Relaxed structures from a DFT study of interstitial F in WO3 (P21/c)

They can include metastable forms and reference structures, such as a clean host or a free molecule. Learned potentials proposed many of the starting structures, and made any amorphous part.

A periodic cell (FO120W40, charge -1), relaxed in r2SCAN:
161
Lattice="5.0934 -10.3897 7.7434 -10.3788 -5.1948 -7.7494 5.4774 -10.3897 -7.7316" pbc="T T T"
W -3.644 -14.37 -13.825
O -3.698 -14.617 -11.658
O -0.997 -16.547 -11.563
O -6.273 -11.358 -11.573
O 0.006 -18.398 -9.925
O -2.588 -17.989 -9.946
W -3.739 -14.207 -9.948
W 1.554 -14.186 -9.937
O -5.275 -13.211 -9.919
O 0.011 -13.205 -9.897
O -2.595 -12.806 -9.926
O -2.235 -20.603 -9.479
O -7.495 -10.197 -9.453
W -1.072 -22 -9.429
W -1.048 -16.798 -9.403
O -4.831 -15.79 -9.392
O 0.467 -15.795 -9.407
O -2.225 -15.409 -9.442
W -6.336 -11.603 -9.427
W -1.065 -11.605 -9.401
O -4.814 -10.609 -9.429
O 0.46 -10.614 -9.42
O -2.225 -10.201 -9.431
O 1.504 -19.165 -7.804
O -3.743 -13.951 -7.796
O 1.544 -13.968 -7.782
O -3.782 -8.772 -7.801
O -1.14 -22.394 -7.714
O -1.125 -17.217 -7.699
O -6.425 -12.017 -7.721
O -1.138 -12.02 -7.692
O 4.111 -11.991 -7.662
O -6.415 -6.818 -7.7
O -0.105 -20.554 -6.074
W 1.433 -19.566 -6.092
O -2.616 -15.752 -6.05
O -0.046 -15.388 -6.062
O 5.23 -15.405 -6.071
W -3.81 -14.361 -6.089
W 1.477 -14.399 -6.073
O -2.662 -10.565 -6.06
O -5.352 -10.216 -6.075
O -0.066 -10.18 -6.079
O 5.212 -10.179 -6.053
W -3.86 -9.203 -6.094
W 1.451 -9.169 -6.085
O -7.955 -5.377 -6.064
O 2.539 -21.006 -6.044
O 2.634 -15.774 -6.028
O 2.612 -10.571 -6.006
O 2.959 -23.571 -5.556
O 0.372 -23.161 -5.578
O 2.966 -18.396 -5.577
O 0.376 -17.97 -5.57
W 4.182 -17.041 -5.56
O -4.948 -12.822 -5.595
O 0.372 -12.777 -5.57
O 5.65 -12.773 -5.577
W -6.502 -11.836 -5.566
O -2.328 -7.967 -5.563
O -4.924 -7.588 -5.582
O 0.363 -7.577 -5.604
W -1.175 -6.58 -5.551
W -1.156 -22.16 -5.54
O -2.299 -18.38 -5.545
W -1.161 -16.973 -5.529
O -2.313 -13.164 -5.54
O 2.971 -13.172 -5.514
W -1.142 -11.776 -5.541
W 4.12 -11.771 -5.512
O -7.608 -7.964 -5.536
O 2.977 -7.976 -5.548
W -6.444 -6.579 -5.539
O 1.391 -19.807 -3.92
O -3.882 -14.624 -3.913
O 1.386 -14.596 -3.913
O 6.646 -14.588 -3.911
O -6.516 -11.425 -3.851
O -3.891 -9.415 -3.939
O 1.396 -9.389 -3.937
O -3.894 -4.206 -3.917
O 4.033 -21.787 -3.789
O -1.193 -16.562 -3.817
O 4.143 -16.632 -3.84
O -1.215 -11.362 -3.835
O 4.11 -11.37 -3.8
O -1.197 -6.164 -3.84
W 1.356 -19.392 -2.213
W 6.63 -19.405 -2.233
O -0.182 -18.401 -2.176
O -2.781 -17.988 -2.201
O 2.501 -17.991 -2.208
O 7.783 -18.007 -2.205
W -3.927 -14.198 -2.209
W 1.358 -14.189 -2.204
W 6.633 -14.183 -2.197
O -5.467 -13.218 -2.182
O -0.177 -13.191 -2.16
O -2.778 -12.802 -2.197
O 2.505 -12.787 -2.186
W -3.933 -9.004 -2.23
W 1.357 -8.969 -2.229
O -0.189 -7.99 -2.209
O -2.789 -7.6 -2.217
O 2.511 -7.572 -2.245
W 1.366 -3.812 -2.196
O -2.773 -2.406 -2.199
O 5.095 -18.41 -2.121
O 5.1 -13.189 -2.114
O -0.177 -2.85 -2.072
O 8.167 -20.61 -1.765
O 0.229 -10.555 -1.772
W -1.245 -16.796 -1.665
W 4.037 -16.8 -1.679
O 0.272 -15.792 -1.673
O 5.548 -15.792 -1.677
O -2.41 -15.402 -1.698
O 2.872 -15.396 -1.739
W -1.251 -11.587 -1.676
O -5.034 -10.606 -1.723
O -2.442 -10.205 -1.713
O 2.863 -10.176 -1.729
W -1.249 -6.403 -1.686
O 0.281 -5.423 -1.673
O -2.408 -5.002 -1.724
O -5.001 -15.795 -1.62
W 4.015 -11.581 -1.631
O 6.649 -19.185 -0.053
O -3.956 -13.951 -0.054
O 6.654 -13.99 -0.057
O 1.338 -8.645 -0.093
O 3.929 -17.183 0.036
O 1.329 -13.964 -0.043
O -1.31 -11.957 0.042
O -1.347 -6.822 0.02
O 1.357 -3.58 -0.039
O 3.903 -11.948 0.08
F 1.254 -11.001 0.438
W 1.237 -9.389 1.515
O 7.702 -15.783 1.724
O 2.427 -15.732 1.711
O -0.256 -15.367 1.677
O 5.027 -15.382 1.657
W 6.542 -14.38 1.655
W 1.25 -14.344 1.67
O 5.127 -10.249 1.659
O 2.435 -5.353 1.708
W 1.25 -3.981 1.668
O -0.445 -10.076 1.815
O 5.5 -12.797 2.111
O 2.673 -10.395 2.108
O 2.692 -7.964 2.11
O 0.173 -7.668 2.074
O 2.765 -13.125 2.211
O 0.143 -12.766 2.192
W -1.38 -11.76 2.222
W 3.972 -11.773 2.27
O 6.465 -14.592 3.832
O 1.12 -9.389 3.797
O 4.082 -11.499 4.004
W 3.863 -11.603 6.1

A periodic cell (FO120W40, charge +1), relaxed in r2SCAN:
161
Lattice="5.0934 -10.3897 7.7434 -10.3788 -5.1948 -7.7494 5.4774 -10.3897 -7.7316" pbc="T T T"
O -3.664 -14.605 -11.714
O -1.058 -16.58 -11.583
O -6.303 -11.333 -11.559
W -3.717 -14.213 -9.991
O -5.222 -13.195 -9.965
O -2.534 -12.834 -9.956
O 0.053 -18.4 -9.939
O -2.539 -18.048 -9.932
W 1.572 -14.212 -9.939
O 0.058 -13.195 -9.934
O -4.809 -15.806 -9.508
O 0.468 -15.806 -9.469
W -1.032 -22.012 -9.375
O -2.2 -20.635 -9.37
W -1.05 -16.816 -9.412
O -2.222 -15.431 -9.446
W -6.318 -11.617 -9.398
W -1.035 -11.613 -9.403
O -4.803 -10.602 -9.416
O -7.501 -10.241 -9.387
O -2.212 -10.234 -9.436
O 1.535 -19.161 -7.791
O -3.772 -13.994 -7.813
O 1.509 -14.009 -7.787
O -3.743 -8.743 -7.789
O -1.07 -22.449 -7.676
O -1.08 -17.213 -7.701
O -6.329 -12.069 -7.7
O -1.099 -12.022 -7.697
O -6.394 -6.833 -7.694
O 4.245 -11.991 -7.649
W 1.66 -24.577 -6.053
O 2.623 -20.986 -6.058
O -0.081 -20.557 -6.08
W 1.453 -19.585 -6.089
O -2.65 -15.797 -6.084
O 5.277 -15.502 -6.081
W -3.801 -14.412 -6.106
W 1.504 -14.392 -6.072
O -2.649 -10.559 -6.08
O 2.632 -10.529 -6.088
O -5.324 -10.177 -6.067
O -0.048 -10.183 -6.064
F 5.063 -9.84 -6.081
W -3.757 -9.14 -6.083
W 1.409 -9.103 -6.077
O -7.925 -5.314 -6.116
O 2.652 -15.796 -6.048
O -0.048 -15.39 -6.022
O -5.349 -4.997 -6.031
O 3.034 -23.516 -5.6
O -2.291 -18.373 -5.579
O -2.318 -13.177 -5.578
O 2.9 -13.137 -5.584
O 0.35 -12.808 -5.557
W 4.021 -11.679 -5.554
O -7.673 -7.98 -5.573
O -4.958 -7.606 -5.562
W -6.471 -6.603 -5.555
O 0.415 -23.096 -5.514
W -1.139 -22.162 -5.516
O 2.982 -18.414 -5.528
O 0.4 -17.985 -5.549
W -1.111 -16.971 -5.533
W 4.143 -17.028 -5.509
O -4.862 -12.796 -5.531
W -1.138 -11.801 -5.539
O 5.945 -11.842 -5.544
W -6.302 -11.722 -5.536
O 2.973 -7.959 -5.535
O -2.317 -7.949 -5.543
O 0.366 -7.573 -5.544
W -1.157 -6.509 -5.53
O 5.445 -13.174 -5.309
O 1.408 -19.84 -3.927
O 6.807 -14.752 -3.892
O -3.826 -14.634 -3.932
O 1.443 -14.629 -3.914
O -3.86 -9.436 -3.935
O 1.446 -9.436 -3.929
O -3.828 -4.211 -3.921
O 4.128 -21.707 -3.835
O -1.207 -16.582 -3.823
O 4.089 -16.573 -3.814
O -1.197 -11.369 -3.834
O -6.452 -11.345 -3.834
O 3.949 -11.325 -3.843
O -1.2 -6.145 -3.821
O 5.162 -13.204 -2.264
W 1.37 -19.412 -2.225
W 6.669 -19.407 -2.213
O -0.144 -18.402 -2.186
O 5.154 -18.401 -2.2
O -2.744 -18.033 -2.173
O 2.55 -18.032 -2.201
O 7.847 -18.025 -2.186
W -3.901 -14.205 -2.232
W 1.368 -14.223 -2.208
W 6.664 -14.238 -2.217
O -5.42 -13.205 -2.215
O -0.138 -13.201 -2.194
O -2.729 -12.82 -2.197
O 2.552 -12.844 -2.158
W -3.913 -9.022 -2.227
W 1.388 -9.018 -2.223
O -0.128 -8.008 -2.2
O -2.734 -7.637 -2.21
O 2.565 -7.638 -2.197
W 1.37 -3.838 -2.2
O -0.14 -2.816 -2.169
O -2.729 -2.439 -2.138
O 5.579 -20.992 -1.675
W -1.245 -16.815 -1.662
W 4.047 -16.817 -1.651
O -4.99 -15.793 -1.701
O 0.279 -15.81 -1.694
O 5.565 -15.805 -1.664
O -2.403 -15.42 -1.677
O 2.876 -15.437 -1.666
W -1.224 -11.604 -1.672
W 4.052 -11.625 -1.668
O -4.987 -10.612 -1.686
O 0.298 -10.597 -1.689
O -2.393 -10.222 -1.697
O 2.886 -10.236 -1.655
O 0.28 -5.422 -1.667
O -2.405 -5.049 -1.666
O 8.178 -20.618 -1.643
W -1.24 -6.437 -1.643
O 6.6 -19.116 -0.04
O 1.3 -13.982 -0.041
O 6.596 -13.955 -0.048
O -3.937 -13.899 -0.047
O -1.267 -12.001 0.041
O 4.054 -12.031 0.039
O 1.383 -8.721 -0.042
O 1.313 -3.583 -0.022
O 3.993 -17.238 0.056
O -1.299 -6.884 0.053
O 2.446 -10.588 1.65
O 2.487 -5.47 1.61
W 1.316 -4.116 1.648
O 2.429 -15.769 1.686
O 7.718 -15.769 1.665
O 5.034 -15.368 1.701
W 1.245 -14.369 1.669
W 6.587 -14.361 1.658
O 5.031 -10.182 1.707
O -0.211 -10.132 1.682
W 1.436 -9.087 1.668
O 2.791 -13.177 2.16
O 0.195 -12.762 2.185
O 5.485 -12.783 2.213
W 3.961 -11.794 2.22
W -1.202 -11.588 2.173
O 2.855 -7.987 2.187
O 0.199 -7.63 2.22
O 6.531 -14.634 3.837
O 1.278 -9.45 3.818
O 3.876 -11.385 3.928
W 3.875 -11.607 6.098

A periodic cell (FO120W40, charge +3), relaxed in r2SCAN:
161
Lattice="5.0934 -10.3897 7.7434 -10.3788 -5.1948 -7.7494 5.4774 -10.3897 -7.7316" pbc="T T T"
W -3.583 -14.072 -13.706
O -3.699 -16.812 -12.623
O -3.728 -14.478 -11.668
O -1.014 -16.661 -11.577
O -6.315 -11.403 -11.583
O 0.013 -18.418 -9.883
O -2.602 -18 -9.883
W -3.749 -14.185 -9.917
W 1.537 -14.201 -9.932
O -5.28 -13.21 -9.867
O 0.008 -13.207 -9.896
O -2.591 -12.796 -9.87
O -2.23 -20.594 -9.471
O -4.82 -15.812 -9.483
O -2.222 -15.406 -9.487
O -7.509 -10.211 -9.462
W -1.073 -21.986 -9.393
W -1.064 -16.803 -9.403
O 0.46 -15.809 -9.442
W -6.35 -11.598 -9.397
W -1.051 -11.604 -9.376
O -4.82 -10.614 -9.439
O -2.216 -10.214 -9.432
O 1.528 -19.212 -7.766
O -3.771 -14.031 -7.771
O 1.5 -14.004 -7.765
O -3.736 -8.814 -7.761
O -1.172 -22.357 -7.675
O -1.13 -17.181 -7.686
O -6.396 -11.99 -7.682
O -1.092 -12.003 -7.664
O -6.454 -6.736 -7.654
O 4.19 -11.965 -7.637
W 1.419 -19.587 -6.056
W -3.841 -14.438 -6.059
W 1.415 -14.426 -6.063
W -3.76 -9.222 -6.059
O 2.574 -21.035 -6
O -0.099 -20.563 -6.042
O -2.707 -15.838 -6.008
O 2.585 -15.816 -6.027
O -0.112 -15.379 -6.041
O 5.187 -15.303 -5.981
O -2.687 -10.652 -6.033
O 2.51 -10.61 -6.007
O -0.117 -10.155 -6.032
O -5.375 -10.147 -6.038
F 5.066 -10.035 -6.034
W 1.299 -9.045 -6.048
O -5.488 -4.959 -6.025
O -8.349 -5.671 -5.844
O 0.375 -23.102 -5.659
O 3.049 -23.636 -5.609
W -1.345 -22.085 -5.564
O -2.298 -18.427 -5.573
O 3.015 -18.416 -5.556
O 0.399 -17.972 -5.585
O -2.263 -13.243 -5.561
O -4.855 -12.757 -5.571
O 0.443 -12.765 -5.551
O 5.862 -12.518 -5.61
W 3.886 -11.692 -5.587
O -7.466 -8.139 -5.63
O 2.979 -8.029 -5.558
O -4.822 -7.564 -5.564
O 0.365 -7.505 -5.586
W -1.163 -17.02 -5.531
W 4.103 -16.98 -5.52
O 3.051 -13.25 -5.549
W -1.133 -11.849 -5.522
W -6.332 -11.739 -5.548
O -2.267 -8.032 -5.545
W -6.377 -6.694 -5.549
W -1.272 -6.509 -5.542
O 1.391 -19.785 -3.91
O -3.894 -14.569 -3.914
O 1.403 -14.607 -3.92
O 6.704 -14.534 -3.943
O 4.042 -11.382 -3.867
O -3.88 -9.415 -3.921
O 1.38 -9.379 -3.933
O -3.897 -4.197 -3.92
O 4.072 -21.769 -3.823
O -1.201 -16.632 -3.82
O 4.057 -16.591 -3.811
O -6.469 -11.396 -3.837
O -1.203 -11.418 -3.819
O -1.248 -6.171 -3.83
W 1.354 -19.399 -2.195
W 6.633 -19.388 -2.201
O 5.108 -18.4 -2.154
O -2.784 -18.001 -2.152
O 2.506 -18 -2.161
O 7.795 -17.999 -2.169
W -3.938 -14.198 -2.196
W 1.346 -14.205 -2.209
W 6.625 -14.195 -2.213
O -0.185 -13.217 -2.159
O 5.096 -13.206 -2.172
O 2.496 -12.807 -2.164
W -3.933 -9.011 -2.205
W 1.344 -8.999 -2.217
O -0.185 -8.011 -2.159
O -2.781 -7.614 -2.163
O 2.503 -7.609 -2.172
W 1.338 -3.805 -2.194
O -0.18 -18.416 -2.107
O -5.467 -13.216 -2.11
O -2.789 -12.803 -2.129
O -0.192 -2.813 -2.132
O -2.784 -2.417 -2.139
O 5.565 -20.998 -1.692
O 8.158 -20.597 -1.672
W -1.259 -16.798 -1.651
O -5.017 -15.815 -1.716
O 0.271 -15.818 -1.697
O 5.556 -15.803 -1.707
O -2.405 -15.405 -1.742
O 2.866 -15.398 -1.684
W -1.245 -11.601 -1.655
W 4.026 -11.6 -1.668
O -5.016 -10.618 -1.693
O 0.279 -10.603 -1.69
O -2.407 -10.214 -1.708
O 2.87 -10.204 -1.723
O 0.269 -5.422 -1.709
O -2.419 -5.018 -1.691
W 4.023 -16.791 -1.65
W -1.258 -6.407 -1.642
O 6.573 -19.157 -0.025
O -3.908 -14.084 0.012
O 1.259 -14.011 -0.023
O 6.575 -13.987 -0.031
O 3.972 -11.973 0.048
O 1.339 -8.754 -0.029
O 1.322 -3.642 -0.036
O 3.957 -17.185 0.066
O -1.298 -11.973 0.067
O -1.294 -6.788 0.074
O 2.325 -15.809 1.731
O 4.964 -15.338 1.704
W 1.139 -14.356 1.688
W 6.428 -14.266 1.69
O 2.362 -10.601 1.702
O 4.981 -10.164 1.733
O -0.269 -10.107 1.743
W 1.368 -9.035 1.694
O 2.377 -5.505 1.684
W 1.313 -4.077 1.668
O 7.623 -15.788 1.766
O 2.769 -13.215 2.152
O 0.181 -12.747 2.169
O 5.451 -12.731 2.159
W 3.825 -11.758 2.205
W -1.259 -11.58 2.177
O 2.862 -8.025 2.168
O 0.22 -7.536 2.169
O 6.465 -14.566 3.829
O 1.226 -9.392 3.818
O 3.825 -11.406 3.922
W 3.836 -11.598 6.098

A periodic cell (FO120W40, atomic moments summing to 0.9 μB), relaxed in r2SCAN:
161
Lattice="5.0934 -10.3897 7.7434 -10.3788 -5.1948 -7.7494 5.4774 -10.3897 -7.7316" pbc="T T T"
W -3.641 -14.387 -13.824
O -3.69 -14.619 -11.663
O -1.009 -16.559 -11.566
O -6.28 -11.366 -11.576
W -3.736 -14.204 -9.955
O 0.011 -18.396 -9.921
O -2.583 -17.995 -9.937
W 1.551 -14.188 -9.947
O -5.268 -13.208 -9.923
O 0.017 -13.201 -9.902
O -2.587 -12.806 -9.928
O -2.234 -20.605 -9.456
W -1.069 -21.998 -9.415
W -1.053 -16.796 -9.404
O -4.827 -15.79 -9.414
O 0.465 -15.794 -9.424
O -2.224 -15.406 -9.44
W -6.341 -11.606 -9.421
W -1.065 -11.602 -9.401
O -4.82 -10.608 -9.429
O -7.502 -10.206 -9.446
O -2.227 -10.205 -9.434
O 1.506 -19.176 -7.797
O -3.755 -13.968 -7.789
O 1.529 -13.97 -7.782
O -3.783 -8.78 -7.794
O -1.116 -22.406 -7.703
O -1.121 -17.207 -7.696
O -6.427 -12.026 -7.716
O -1.135 -12.017 -7.692
O 4.133 -12 -7.679
O -6.408 -6.816 -7.699
O -0.108 -20.559 -6.066
W 1.429 -19.579 -6.087
O -0.065 -15.379 -6.058
O 5.21 -15.387 -6.065
W -3.817 -14.371 -6.082
W 1.449 -14.378 -6.074
O -2.672 -10.575 -6.053
O -5.363 -10.214 -6.069
O -0.073 -10.185 -6.076
O 5.21 -10.18 -6.053
W -3.861 -9.203 -6.087
W 1.448 -9.176 -6.085
O -7.957 -5.389 -6.064
O -5.353 -4.977 -6.059
O 2.544 -21.007 -6.036
O -2.655 -15.777 -6.043
O 2.611 -15.781 -6.031
O 2.61 -10.577 -6.028
O 2.978 -23.581 -5.553
O 0.395 -23.165 -5.563
O -2.282 -18.405 -5.555
O 2.978 -18.394 -5.57
O 0.388 -17.964 -5.573
O -4.947 -12.816 -5.587
O 0.367 -12.778 -5.572
O 5.648 -12.775 -5.575
W -6.488 -11.826 -5.559
O -7.606 -7.978 -5.551
O -2.327 -7.974 -5.56
O -4.922 -7.591 -5.576
O 0.365 -7.582 -5.585
W -1.137 -22.186 -5.537
W -1.157 -16.985 -5.534
W 4.118 -16.987 -5.55
O -2.319 -13.172 -5.548
O 2.968 -13.178 -5.536
W -1.154 -11.772 -5.539
W 4.119 -11.777 -5.518
O 2.987 -7.994 -5.546
W -6.445 -6.59 -5.541
W -1.174 -6.587 -5.544
O 1.392 -19.801 -3.921
O -3.879 -14.617 -3.916
O 1.396 -14.589 -3.915
O 6.655 -14.593 -3.91
O -3.891 -9.416 -3.936
O 1.394 -9.415 -3.941
O -3.886 -4.197 -3.928
O 4.051 -21.778 -3.8
O -1.2 -16.573 -3.825
O 4.102 -16.598 -3.836
O -6.519 -11.416 -3.849
O -1.208 -11.365 -3.832
O 4.09 -11.374 -3.807
O -1.209 -6.161 -3.837
W 1.352 -19.392 -2.211
W 6.629 -19.396 -2.221
O -0.179 -18.399 -2.174
O -2.772 -17.998 -2.199
O 2.505 -17.995 -2.192
O 7.791 -18.005 -2.186
W -3.928 -14.196 -2.21
W 1.357 -14.187 -2.204
W 6.631 -14.186 -2.198
O -5.46 -13.207 -2.187
O -0.171 -13.185 -2.164
O -2.769 -12.802 -2.187
O 2.511 -12.787 -2.171
W -3.935 -9.004 -2.227
W 1.346 -8.977 -2.241
O -0.188 -7.99 -2.236
O -2.785 -7.605 -2.208
O 2.513 -7.59 -2.243
W 1.364 -3.814 -2.207
O -2.769 -2.41 -2.198
O 5.098 -18.395 -2.137
O 5.106 -13.187 -2.124
O -0.169 -2.823 -2.145
O 5.554 -20.994 -1.679
O 8.158 -20.605 -1.744
W -1.248 -16.795 -1.665
W 4.032 -16.796 -1.662
O 0.269 -15.789 -1.687
O 5.545 -15.79 -1.673
O -2.414 -15.406 -1.7
O 2.867 -15.397 -1.721
W -1.252 -11.59 -1.666
O -5.028 -10.604 -1.719
O 0.249 -10.562 -1.727
O -2.429 -10.206 -1.711
O 2.869 -10.174 -1.711
W -1.253 -6.402 -1.683
O 0.274 -5.413 -1.681
O -2.415 -5.006 -1.713
O -5.008 -15.79 -1.65
W 4.018 -11.576 -1.637
O -3.956 -13.96 -0.052
O 1.268 -8.601 -0.096
O 6.629 -19.17 -0.048
O 3.939 -17.186 0.05
O 1.321 -13.97 -0.045
O 6.639 -13.982 -0.04
O -1.307 -11.965 0.05
O -1.335 -6.822 0.022
O 1.337 -3.581 -0.046
O 3.952 -11.953 0.084
F 1.417 -10.972 0.477
W 1.153 -9.21 1.549
O 7.704 -15.82 1.688
O 2.426 -15.74 1.708
O 5.03 -15.378 1.675
W 1.249 -14.355 1.667
W 6.573 -14.422 1.662
O 5.061 -10.216 1.683
O 2.415 -5.378 1.701
W 1.247 -3.987 1.661
O -0.436 -10.063 1.765
O 2.516 -10.467 2.042
O 2.716 -7.995 2.134
O 0.179 -7.604 2.11
O 2.798 -13.143 2.178
O 5.533 -12.801 2.187
O 0.166 -12.75 2.182
W -1.374 -11.774 2.216
W 4.029 -11.819 2.235
O 6.501 -14.623 3.827
O 1.14 -9.367 3.801
O 4.002 -11.421 3.951
W 3.854 -11.6 6.087

A periodic cell (FO120W40, charge +2, atomic moments summing to 0.9 μB), relaxed in r2SCAN:
161
Lattice="5.0934 -10.3897 7.7434 -10.3788 -5.1948 -7.7494 5.4774 -10.3897 -7.7316" pbc="T T T"
W -3.596 -14.446 -13.945
O -4.002 -14.026 -11.937
O -1.016 -16.579 -11.572
O -6.2 -11.477 -11.613
O -3.726 -15.138 -11.259
W 1.546 -14.222 -9.961
O 0.02 -18.425 -9.912
O -2.604 -17.983 -9.937
O 0.009 -13.228 -9.903
O -2.597 -12.844 -9.877
O -5.281 -13.287 -9.751
O -2.228 -20.564 -9.496
O -7.5 -10.22 -9.532
O -2.216 -10.241 -9.458
W -1.089 -21.961 -9.44
W -1.042 -16.842 -9.383
O 0.457 -15.819 -9.408
W -3.728 -14.145 -9.403
W -6.35 -11.603 -9.427
W -1.028 -11.613 -9.399
O -4.815 -10.633 -9.443
O -2.212 -15.433 -9.308
O -4.864 -15.825 -9.153
O 1.544 -19.188 -7.793
O 1.533 -13.976 -7.784
O -3.751 -8.805 -7.794
O -1.232 -22.357 -7.73
O -1.099 -17.276 -7.679
O -6.45 -11.971 -7.707
O -1.124 -12.033 -7.69
O 4.116 -12.013 -7.684
O -6.407 -6.845 -7.7
O -3.681 -13.874 -7.621
O 2.624 -21.004 -6.053
O -0.075 -20.579 -6.092
W 1.463 -19.619 -6.092
O -0.078 -15.397 -6.09
O 5.206 -15.382 -6.076
W 1.399 -14.349 -6.077
O -2.663 -10.621 -6.053
O -5.342 -10.205 -6.075
O -0.054 -10.196 -6.087
O 5.242 -10.175 -6.119
W -3.825 -9.215 -6.09
W 1.46 -9.208 -6.096
O -7.969 -5.428 -6.105
O -5.379 -5.019 -6.096
O -2.679 -15.81 -6.026
O 2.596 -15.781 -6.027
O 2.632 -10.602 -6.025
F 0.401 -23.055 -5.923
W -3.859 -14.481 -5.792
O 2.959 -23.612 -5.613
W -1.353 -22.053 -5.604
O -2.302 -18.408 -5.552
O 0.417 -17.992 -5.554
O -4.915 -12.798 -5.551
O 0.397 -12.776 -5.583
O 5.677 -12.762 -5.614
W -6.45 -11.803 -5.554
O -7.575 -8.011 -5.565
O -2.277 -8.029 -5.563
O 3.032 -8.028 -5.576
O -4.873 -7.604 -5.556
O 0.416 -7.582 -5.598
O 2.991 -18.4 -5.549
W -1.116 -17.038 -5.538
W 4.037 -16.933 -5.546
O -2.284 -13.208 -5.46
O 2.994 -13.205 -5.512
W -1.177 -11.791 -5.532
W 4.12 -11.805 -5.515
W -6.406 -6.645 -5.538
W -1.138 -6.626 -5.549
O 1.404 -19.832 -3.932
O -3.923 -14.712 -3.915
O 1.374 -14.635 -3.929
O 6.634 -14.568 -3.927
O -3.882 -9.445 -3.935
O 1.392 -9.418 -3.94
O -3.93 -4.259 -3.933
O 4.065 -21.833 -3.832
O -1.184 -16.595 -3.839
O 4.076 -16.572 -3.832
O -6.488 -11.389 -3.844
O -1.159 -11.35 -3.834
O 4.143 -11.368 -3.807
O -1.179 -6.207 -3.844
O -2.777 -12.829 -2.284
W 1.366 -19.415 -2.225
W 6.647 -19.39 -2.219
O -0.169 -18.425 -2.173
O 5.11 -18.405 -2.161
O -2.779 -18.012 -2.204
O 2.517 -18.021 -2.2
O 7.793 -17.994 -2.231
W 1.356 -14.218 -2.221
W 6.617 -14.183 -2.216
O -5.458 -13.215 -2.192
O -0.189 -13.225 -2.179
O 2.49 -12.817 -2.218
W -3.91 -9.027 -2.228
W 1.365 -9.007 -2.234
O -0.174 -8.025 -2.172
O -2.769 -7.629 -2.222
O 2.515 -7.614 -2.225
W 1.336 -3.804 -2.213
O -2.784 -2.431 -2.224
W -3.935 -14.183 -2.145
O 5.084 -13.196 -2.129
O -0.192 -2.814 -2.149
O 5.565 -21.005 -1.679
O 8.143 -20.604 -1.719
W -1.243 -16.823 -1.666
W 4.038 -16.808 -1.663
O -5.033 -15.803 -1.668
O 0.266 -15.817 -1.677
O 5.552 -15.797 -1.689
O -2.419 -15.432 -1.727
O 2.864 -15.421 -1.715
W -1.218 -11.615 -1.683
O -5.026 -10.619 -1.69
O 0.279 -10.611 -1.67
O -2.42 -10.244 -1.728
O 2.857 -10.215 -1.715
W -1.246 -6.422 -1.679
O 0.273 -5.42 -1.693
O -2.42 -5.033 -1.731
W 4.012 -11.615 -1.611
O -3.902 -13.927 -0.164
O 6.644 -19.185 -0.059
O 1.317 -8.772 -0.053
O 1.354 -3.613 -0.065
O 3.967 -17.212 0.045
O 1.342 -13.998 -0.046
O 6.619 -13.977 -0.036
O -1.334 -12.043 0.018
O -1.339 -6.821 0.031
O 3.812 -12.067 0.078
W 1.244 -4.002 1.647
O 2.417 -15.812 1.701
O 5.011 -15.37 1.664
W 1.245 -14.436 1.652
W 6.396 -14.211 1.689
O 2.37 -10.582 1.739
O -0.273 -10.203 1.665
O 5.013 -10.195 1.66
W 1.154 -9.079 1.662
O 2.412 -5.393 1.732
O 7.642 -15.777 1.83
O 0.175 -12.809 2.147
O 5.426 -12.719 2.099
O 0.175 -7.556 2.131
W -1.346 -11.821 2.185
W 3.734 -11.729 2.197
O 2.784 -8.013 2.171
O 2.758 -13.229 2.267
O 6.425 -14.56 3.809
O 1.175 -9.41 3.803
O 3.883 -11.355 3.904
W 3.826 -11.612 6.086
